Computed properties of LaLuSe3 (P21/m)

This crystal was built from LaLuO3 (P21/m; itself made from La2O3 by substitution) by replacing O by Se.

Method
VASP relaxed the cell in PBE, with PBE PAW potentials (Se, La, Lu_3), a 520 eV cutoff, Gaussian smearing of 0.02 eV. That geometry also served for the hybrid HSE06@PBE (GPAW). A copy was also relaxed with the machine-learned potential MACE-MPA-0+D3(BJ).

Computing times, on virtual CPUs of a shared server
Method | k-points | One run
PBE (VASP) | 4×6×3 | not given
r2SCAN (VASP) | 4×6×3 | not given
HSE06@PBE (GPAW) | 2×3×2 | 7.3 min on 6 CPUs
MACE-MPA-0+D3(BJ) | n/a | under 1 s on 1 CPU
One run is the wall time to compute the 10-atom cell from scratch, at fixed geometry with those k-points, plus any analysis of its bands, orbitals and charges, which differs between methods.

An atom moved by 0.9 Å as the cell relaxed, so its bonds may not be those that it was built with. The cell's proportions changed by 41% as it relaxed.

Structure
The crystal is monoclinic (P21/m). Its primitive cell in POSCAR format:
LaLuSe3
1.0
6.7965 0 -0.4163
0 4.2374 0
-0.4474 0 10.4974
Se La Lu
6 2 2
Direct
0.2433 0.75 0.0423
0.7567 0.25 0.9577
0.9485 0.75 0.6574
0.4222 0.25 0.6409
0.5778 0.75 0.3591
0.0515 0.25 0.3426
0.8465 0.75 0.1394
0.1535 0.25 0.8606
0.7495 0.25 0.5067
0.2505 0.75 0.4933

Stability
At 0 K, PBE finds no imaginary vibration at the zone centre.

Properties
Property | Method and value
Band gap (eV) | PBE gives 1.46, HSE06@PBE gives 2.28
Formation energy (eV/atom) | PBE gives −1.882, MACE-MPA-0+D3(BJ) gives −1.927
Volume per atom (Å³) | PBE gives 30.15, MACE-MPA-0+D3(BJ) gives 27.58
Bulk modulus (GPa) | MACE-MPA-0+D3(BJ) gives 45
Harmonic-mean electron mass (m_e) | PBE gives 0.584

In PBE the gap is direct; the valence edge is mainly Se p; the conduction edge is mainly Lu d and La d.